Computed properties of CdBe4S2Se3 (I-4m2)

This crystal was modelled from CdZn4S2Se3 (I-4m2; itself made from CdZn4Se5 by substitution) by replacing Zn by Be.

Method
We optimised the atoms and lattice with plane-wave PBEsol in VASP, keeping the symmetry. For comparison we relaxed it with the hybrid HSE06 (VASP), the machine-learned potential PET-OMat-S and r2SCAN (VASP).

Computing times, on virtual CPUs of a shared Intel Xeon server
Method | k-points | One run
PBEsol (VASP) | 8×8×8 | 2 min on 1 CPU
r2SCAN (VASP) | 8×8×8 | 3 min on 4 CPUs
RS-DDH (VASP) | 4×4×4 | 2.4 min on 12 CPUs
HSE06 (VASP) | 4×4×4 | 2.6 min on 16 CPUs
PET-OMat-S | n/a | under 1 s on 1 CPU
One run is the wall time to compute the 10-atom cell from scratch, at fixed geometry with those k-points, plus any analysis of its bands, orbitals and charges, which differs between methods. One run of RS-DDH (VASP) leaves out the run for its permittivity. Semilocal runs correct the energies, forces and stresses of HSE06 (VASP) for a coarse k-mesh, and a single run's time leaves them out.

The formation energy's elemental references include the S8 molecule. The HSE06 k-mesh is coarse, which can put its gap about 0.05 eV off.

Structure
The crystal is tetragonal (I-4m2). Its primitive cell in extended XYZ format, in Å:
10
Lattice="0 -3.634 0 -3.634 0 0 1.817 -1.817 -13.3584" pbc="T T T"
S -1.817 -3.634 -9.109
S -1.817 -3.634 -4.25
Be 0 -3.634 -3.097
Be -1.817 -1.817 -5.396
Be 0 -3.634 -7.963
Be -1.817 -1.817 -10.262
Se 0 -1.817 -6.679
Se 0 -1.817 -11.517
Se 0 -1.817 -1.842
Cd -1.817 -1.817 0

Be has 2 S at 2.15 and 2 Se at 2.21 to 2.22 Å; Cd has 4 Se at 2.59 Å.

Properties
Property | PBEsol | HSE06 | PET-OMat-S | r2SCAN
Band gap (eV) | 1.97 | 3.04 | n/a | 2.59
Formation energy (eV/atom) | −0.798 | −0.915 | −0.801 | n/a
Volume per atom (Å³) | 17.64 | 17.83 | 18.18 | 18.01
Bulk modulus (GPa) | 79 | n/a | 72 | 79
Harmonic-mean electron mass (m_e) | 0.343 | n/a | n/a | n/a
Harmonic-mean hole mass (m_e) | 0.71 | n/a | n/a | n/a
Shear modulus (GPa) | 41 | n/a | 41 | 43

In PBEsol the gap is indirect; the valence edge is mainly Se p.

Stability
At 0 K, PBEsol finds no imaginary vibration at the zone centre.